Cubic PdAuAgIn from first principles

The starting structure is that of Pd2AuIn (Fm-3m), with half of the Pd replaced by Ag in one ordered arrangement.

The geometry is from LDA (VASP, 450 eV cutoff) under symmetry constraints. Values from the machine-learned potential MACE-MPA-0 follow a separate relaxation.

Computing times, on virtual CPUs of a shared server
Method | k-points | One run
LDA (VASP) | 11×11×11 | not given
r2SCAN (GPAW) | 11×11×11 | 14 min on 2 CPUs
MACE-MPA-0 | n/a | under 1 s on 1 CPU
One run is the wall time to compute the 4-atom cell from scratch, at fixed geometry with those k-points, plus any analysis of its bands, orbitals and charges, which differs between methods.

A machine-learned potential finds that this structure, once disturbed, distorts and gains at least 17 meV per atom. The density of states is a broadened average over interpolated bands, and can be 20% or more from the value at the Fermi level itself. The Fermi velocity is from interpolated bands, which at times puts it 10 to 20% too low. The k-mesh alone can make changes of about 3% in the density of states, so its trend here is hardly resolved.

The crystal is cubic, F-43m (No. 216), with a = 6.421 Å. Its sites are Pd 4c (1/4, 1/4, 1/4); Ag 4d (1/4, 1/4, 3/4); In 4a (0, 0, 0); Au 4b (0, 0, 1/2).

Property | LDA | MACE-MPA-0
Formation energy (eV/atom) | −0.253 | −0.232
Volume per atom (Å³) | 16.54 | 18.06
Density of states at E_F (states/eV per atom) | 0.31 | n/a
Highest phonon at Γ (cm⁻¹) | 163 | 140
Mean Fermi velocity (10⁵ m/s) | 11.7 | n/a

It has no band gap in LDA.

At 0 K, LDA finds almost no stiffness against one strain.